Relaxed structures: In2Al3N5

In In2Al3N5, one In atom in 8 was replaced by Sc or Ti. All runs used one cell of 40 atoms, in which the atoms and the lattice relaxed.

In2Al3N5 (R-3m), relaxed in PBE (VASP):
{"group": "R-3m", "cell": {"a": 3.057, "c": 37.994}, "sites": [["Al", "3b", 0, 0, 0.5], ["Al", "6c", 0, 0, 0.3026], ["In", "6c", 0, 0, 0.0987], ["N", "3a", 0, 0, 0], ["N", "6c", 0, 0, 0.1959], ["N", "6c", 0, 0, 0.3932]]}

In2Al3N5 (R-3m), relaxed in LAK (VASP):
{"group": "R-3m", "cell": {"a": 3.042, "c": 37.832}, "sites": [["Al", "3b", 0, 0, 0.5], ["Al", "6c", 0, 0, 0.3027], ["In", "6c", 0, 0, 0.0987], ["N", "3a", 0, 0, 0], ["N", "6c", 0, 0, 0.1959], ["N", "6c", 0, 0, 0.3932]]}

Sc substituting for In in In2Al3N5 (R-3m), 1 in 8, relaxed in PBE (VASP):
{"group": "R3m", "cell": {"a": 6.1, "c": 37.906}, "sites": [["Al", "3a", 0, 0, 0.0004], ["Al", "3a", 0, 0, 0.1972], ["Al", "3a", 0, 0, 0.8022], ["Al", "9b", 0.0001, 0.5001, 0.0003], ["Al", "9b", 0.1668, 0.3336, 0.1357], ["Al", "9b", 0.167, 0.3339, 0.5306], ["In", "3a", 0, 0, 0.5988], ["In", "9b", 0.0002, 0.5001, 0.5987], ["In", "9b", 0.1667, 0.3334, 0.7347], ["N", "3a", 0, 0, 0.1071], ["N", "3a", 0, 0, 0.3044], ["N", "3a", 0, 0, 0.4997], ["N", "3a", 0, 0, 0.6957], ["N", "3a", 0, 0, 0.8931], ["N", "9b", 0, 0.5, 0.8931], ["N", "9b", 0.0005, 0.5002, 0.4998], ["N", "9b", 0.0035, 0.5018, 0.106], ["N", "9b", 0.1669, 0.3338, 0.6376], ["N", "9b", 0.1684, 0.3368, 0.0301], ["Sc", "3a", 0, 0, 0.4013]]}

Ti substituting for In in In2Al3N5 (R-3m), 1 in 8, spin-polarized, relaxed in PBE (VASP):
{"group": "R3m", "cell": {"a": 6.087, "c": 37.856}, "sites": [["Al", "3a", 0, 0, 0.0003], ["Al", "3a", 0, 0, 0.1971], ["Al", "3a", 0, 0, 0.8024], ["Al", "9b", 0.0009, 0.5004, 0.0006], ["Al", "9b", 0.1667, 0.3335, 0.5305], ["Al", "9b", 0.1673, 0.3347, 0.1353], ["In", "3a", 0, 0, 0.5989], ["In", "9b", 0, 0.5, 0.4014], ["In", "9b", 0.0001, 0.5, 0.5988], ["N", "3a", 0, 0, 0.1069], ["N", "3a", 0, 0, 0.3044], ["N", "3a", 0, 0, 0.4997], ["N", "3a", 0, 0, 0.6959], ["N", "3a", 0, 0, 0.8931], ["N", "9b", 0.0012, 0.5006, 0.4996], ["N", "9b", 0.0081, 0.504, 0.1057], ["N", "9b", 0.1667, 0.3333, 0.2264], ["N", "9b", 0.1671, 0.3342, 0.6379], ["N", "9b", 0.1707, 0.3414, 0.0304], ["Ti", "3a", 0, 0, 0.4012]]}

Ti substituting for In in In2Al3N5 (R-3m), 1 in 8, spin-polarized, relaxed in LAK (VASP):
{"group": "R3m", "cell": {"a": 6.059, "c": 37.692}, "sites": [["Al", "3a", 0, 0, 0.303], ["Al", "3a", 0, 0, 0.4997], ["Al", "3a", 0, 0, 0.6975], ["Al", "9b", 0, 0.5, 0.3029], ["Al", "9b", 0.0012, 0.5006, 0.6979], ["Al", "9b", 0.1672, 0.3343, 0.8327], ["In", "3a", 0, 0, 0.9011], ["In", "9b", 0.1667, 0.3333, 0.432], ["In", "9b", 0.1667, 0.3334, 0.2345], ["N", "3a", 0, 0, 0.0003], ["N", "3a", 0, 0, 0.1956], ["N", "3a", 0, 0, 0.3931], ["N", "3a", 0, 0, 0.6069], ["N", "3a", 0, 0, 0.8041], ["N", "9b", 0, 0.5, 0.6069], ["N", "9b", 0.0009, 0.5004, 0.1955], ["N", "9b", 0.0069, 0.5035, 0.803], ["N", "9b", 0.1672, 0.3345, 0.3337], ["N", "9b", 0.1702, 0.3403, 0.7275], ["Ti", "3a", 0, 0, 0.0987]]}
